Relaxed structures: IrNi3Se8

One point defect at a time was put into a sheet of IrNi3Se8: Ni vacancy; Ir-on-Ni antisite; Se vacancy (next to 3 Ni). The perfect cell has 36 atoms. Its lattice was held, and the atoms relaxed.

A sheet of IrNi3Se8, relaxed in r2SCAN:
36
Lattice="10.5324 6.0809 0 -10.5324 6.0809 0 0 0 15.5734" pbc="T T F"
Se -3.511 2.027 6.536
Se 3.511 2.027 6.536
Se 0 2.089 6.475
Se -8.723 5.036 6.475
Se -5.32 5.036 6.475
Se -1.702 5.036 6.475
Se 1.702 5.036 6.475
Se 5.32 5.036 6.475
Se 8.723 5.036 6.475
Se 0 8.108 6.536
Se -3.511 8.17 6.475
Se 3.511 8.17 6.475
Ir 0 0 7.787
Ni -5.266 3.04 7.787
Ni -1.755 3.04 7.787
Ni 1.755 3.04 7.787
Ni 5.266 3.04 7.787
Ni -7.022 6.081 7.787
Ir -3.511 6.081 7.787
Ni 0 6.081 7.787
Ir 3.511 6.081 7.787
Ni 7.022 6.081 7.787
Ni -1.755 9.121 7.787
Ni 1.755 9.121 7.787
Se -7.022 4.054 9.037
Se 0 4.054 9.037
Se 7.022 4.054 9.037
Se -1.809 1.044 9.099
Se 1.809 1.044 9.099
Se -3.511 3.992 9.099
Se 3.511 3.992 9.099
Se -5.32 7.125 9.099
Se -1.702 7.125 9.099
Se 1.702 7.125 9.099
Se 5.32 7.125 9.099
Se 0 10.073 9.099

A sheet of IrNi3Se8, relaxed in PBEsol:
36
Lattice="10.4882 6.0554 0 -10.4882 6.0554 0 0 0 15.5734" pbc="T T F"
Se 0 2.089 6.495
Se -8.679 5.011 6.495
Se -5.305 5.011 6.495
Se -1.687 5.011 6.495
Se 1.687 5.011 6.495
Se 5.305 5.011 6.495
Se 8.679 5.011 6.495
Se -3.496 8.144 6.495
Se 3.496 8.144 6.495
Se -3.496 2.018 6.562
Se 3.496 2.018 6.562
Se 0 8.074 6.562
Ir 0 0 7.787
Ni -5.244 3.028 7.787
Ni -1.748 3.028 7.787
Ni 1.748 3.028 7.787
Ni 5.244 3.028 7.787
Ni -6.992 6.055 7.787
Ir -3.496 6.055 7.787
Ni 0 6.055 7.787
Ir 3.496 6.055 7.787
Ni 6.992 6.055 7.787
Ni -1.748 9.083 7.787
Ni 1.748 9.083 7.787
Se -6.992 4.037 9.012
Se 0 4.037 9.012
Se 6.992 4.037 9.012
Se -1.809 1.044 9.079
Se 1.809 1.044 9.079
Se -3.496 3.967 9.079
Se 3.496 3.967 9.079
Se -5.305 7.1 9.079
Se -1.687 7.1 9.079
Se 1.687 7.1 9.079
Se 5.305 7.1 9.079
Se 0 10.022 9.079

A neutral Ni vacancy in a sheet of IrNi3Se8, 36-atom cell, relaxed in r2SCAN:
35
Lattice="10.5324 6.0809 0 -10.5324 6.0809 0 0 0 15.5734" pbc="T T F"
Se 3.511 8.007 6.268
Se -5.269 4.968 6.368
Se -0.112 8.022 6.45
Se 7.134 8.022 6.45
Se 1.758 11.049 6.368
Se 1.689 4.988 6.549
Se 5.332 4.988 6.549
Se -1.779 5.055 6.504
Se -1.731 11.136 6.504
Se 0.095 2.148 6.558
Se -3.606 8.229 6.558
Se -7.022 7.801 7.369
Ni 1.71 9.015 7.567
Ni 5.311 9.015 7.567
Ni -1.755 3.04 7.787
Ir -10.373 6.081 7.787
Ir -3.67 6.081 7.787
Ni -0.058 6.081 7.787
Ir 3.511 6.081 7.787
Ni 7.079 6.081 7.787
Ni -1.755 9.121 7.787
Ni 1.71 3.147 8.007
Ni 5.311 3.147 8.007
Se -7.022 4.36 8.204
Se -3.606 3.933 9.016
Se 1.689 7.173 9.025
Se 5.332 7.173 9.025
Se 0.095 10.014 9.016
Se -1.731 1.026 9.069
Se -0.112 4.14 9.124
Se 7.134 4.14 9.124
Se -1.779 7.107 9.069
Se 1.758 1.113 9.205
Se -5.269 7.194 9.205
Se 3.511 4.155 9.305

A neutral Ni vacancy in a sheet of IrNi3Se8, 36-atom cell, relaxed in PBEsol:
35
Lattice="10.4882 6.0554 0 -10.4882 6.0554 0 0 0 15.5734" pbc="T T F"
Se 3.496 7.985 6.289
Se -5.256 4.958 6.37
Se 1.76 11.013 6.37
Se -1.772 5.035 6.525
Se -0.107 7.995 6.476
Se 7.099 7.995 6.476
Se -1.724 11.091 6.525
Se 0.095 2.151 6.584
Se 1.673 4.965 6.571
Se 5.32 4.965 6.571
Se -3.591 8.206 6.584
Se -6.992 7.75 7.367
Ni 1.719 8.987 7.563
Ni 5.274 8.987 7.563
Ni -1.748 3.028 7.787
Ir -10.325 6.055 7.787
Ir -3.659 6.055 7.787
Ni -0.056 6.055 7.787
Ir 3.496 6.055 7.787
Ni 7.048 6.055 7.787
Ni -1.748 9.083 7.787
Ni 1.719 3.124 8.011
Ni 5.274 3.124 8.011
Se -6.992 4.361 8.207
Se -1.724 1.02 9.048
Se -3.591 3.905 8.989
Se -1.772 7.076 9.048
Se 1.673 7.146 9.002
Se 5.32 7.146 9.002
Se 0.095 9.96 8.989
Se -0.107 4.116 9.097
Se 7.099 4.116 9.097
Se 1.76 1.097 9.203
Se -5.256 7.153 9.203
Se 3.496 4.126 9.284

A neutral Ir-on-Ni antisite in a sheet of IrNi3Se8, 36-atom cell, relaxed in r2SCAN:
36
Lattice="10.5324 6.0809 0 -10.5324 6.0809 0 0 0 15.5734" pbc="T T F"
Se -1.651 5.021 6.443
Se 8.672 5.021 6.443
Se -3.496 2.019 6.533
Se -0.013 2.073 6.457
Se 3.511 2.113 6.497
Se -5.22 5 6.468
Se 1.703 5.065 6.453
Se 5.319 5.065 6.453
Se -0.015 8.1 6.533
Se -3.497 8.154 6.457
Se 3.511 8.212 6.527
Se 1.709 11.081 6.468
Ni -5.231 3.02 7.82
Ni -1.755 3.04 7.787
Ni 1.72 3.061 7.753
Ni 5.301 3.061 7.753
Ir -7.022 6.081 7.787
Ir -3.396 6.081 7.787
Ni 0.007 6.081 7.787
Ir 3.511 6.081 7.787
Ni 7.014 6.081 7.787
Ir 10.417 6.081 7.787
Ni -1.755 9.121 7.787
Ni 1.72 9.101 7.82
Se 3.511 3.95 9.046
Se -0.015 4.062 9.04
Se 7.036 4.062 9.04
Se 1.709 1.081 9.105
Se -3.497 4.008 9.117
Se -1.651 7.141 9.131
Se 1.703 7.097 9.12
Se 5.319 7.097 9.12
Se 8.672 7.141 9.131
Se -5.22 7.162 9.105
Se 3.511 10.049 9.077
Se -0.013 10.089 9.117

A neutral Ir-on-Ni antisite in a sheet of IrNi3Se8, 36-atom cell, relaxed in PBEsol:
36
Lattice="10.4882 6.0554 0 -10.4882 6.0554 0 0 0 15.5734" pbc="T T F"
Se -0.022 2.067 6.468
Se 3.496 2.11 6.514
Se -5.187 4.97 6.501
Se -1.623 4.988 6.454
Se 1.689 5.044 6.467
Se 5.303 5.044 6.467
Se 8.615 4.988 6.454
Se -3.474 8.122 6.468
Se 1.691 11.025 6.501
Se -3.484 2.012 6.559
Se -0.013 8.067 6.559
Se 3.496 8.192 6.565
Ni 1.705 3.049 7.737
Ni -5.201 9.105 7.737
Ni -5.201 3.006 7.837
Ni -1.748 3.028 7.787
Ir -6.992 6.055 7.787
Ir -3.359 6.055 7.787
Ni 0.006 6.055 7.787
Ir 3.496 6.055 7.787
Ni 6.986 6.055 7.787
Ir 10.351 6.055 7.787
Ni -1.748 9.083 7.787
Ni 1.705 9.061 7.837
Se 3.496 3.918 9.009
Se -0.013 4.044 9.014
Se 7.005 4.044 9.014
Se 1.691 1.086 9.072
Se -3.474 3.989 9.105
Se -5.187 7.141 9.072
Se -1.623 7.123 9.119
Se 1.689 7.067 9.106
Se 5.303 7.067 9.106
Se 8.615 7.123 9.119
Se -0.022 10.044 9.105
Se 3.496 10.001 9.059

A neutral Se vacancy (next to 3 Ni) in a sheet of IrNi3Se8, 36-atom cell, relaxed in r2SCAN:
35
Lattice="10.5324 6.0809 0 -10.5324 6.0809 0 0 0 15.5734" pbc="T T F"
Se -3.511 2.027 6.544
Se 0.051 2.087 6.502
Se -1.685 5.027 6.459
Se 1.729 4.993 6.502
Se 5.293 4.993 6.502
Se 8.707 5.027 6.459
Se -8.699 5.082 6.502
Se -5.344 5.082 6.502
Se 0 8.108 6.544
Se -3.562 8.168 6.502
Se 3.511 8.189 6.459
Ni -5.268 3.044 7.787
Ni -1.752 3.04 7.787
Ni 1.705 3.07 7.824
Ni 5.317 3.07 7.824
Ni -7.022 6.023 7.824
Ir -3.478 6.062 7.771
Ni 0.002 6.078 7.787
Ir 3.511 6.119 7.771
Ni 7.019 6.078 7.787
Ir 10.5 6.062 7.771
Ni -1.759 9.121 7.787
Ni 1.757 9.125 7.787
Se 1.829 1.056 9.038
Se 3.511 3.969 9.038
Se -0.049 4.082 9.035
Se 7.071 4.082 9.035
Se -5.34 7.137 9.038
Se 3.511 10.078 9.035
Se -3.485 3.999 9.101
Se -1.695 7.1 9.101
Se 1.72 7.144 9.101
Se 5.301 7.144 9.101
Se 8.716 7.1 9.101
Se -0.026 10.08 9.101

A neutral Se vacancy (next to 3 Ni) in a sheet of IrNi3Se8, 36-atom cell, relaxed in PBEsol:
35
Lattice="10.4882 6.0554 0 -10.4882 6.0554 0 0 0 15.5734" pbc="T T F"
Se 0.044 2.079 6.517
Se -1.658 4.994 6.482
Se 1.718 4.977 6.517
Se 5.275 4.977 6.517
Se 8.65 4.994 6.482
Se -8.666 5.054 6.517
Se -5.319 5.054 6.517
Se -3.54 8.134 6.517
Se 3.496 8.178 6.482
Se -3.496 2.018 6.577
Se 0 8.074 6.577
Ni -5.244 3.041 7.795
Ni -1.737 3.021 7.795
Ni 1.709 3.05 7.807
Ni 5.283 3.05 7.807
Ni -6.992 6.011 7.807
Ir -3.451 6.029 7.771
Ni 0.012 6.049 7.795
Ni 6.981 6.049 7.795
Ir 10.443 6.029 7.771
Ir 3.496 6.107 7.771
Ni -1.759 9.076 7.795
Ni 1.748 9.096 7.795
Se 1.827 1.055 9.004
Se 3.496 3.946 9.004
Se -0.043 4.062 9.015
Se 7.035 4.062 9.015
Se -5.323 7.11 9.004
Se 3.496 10.043 9.015
Se -3.464 3.973 9.091
Se -1.677 7.069 9.091
Se 1.709 7.124 9.091
Se 5.284 7.124 9.091
Se 8.669 7.069 9.091
Se -0.032 10.028 9.091
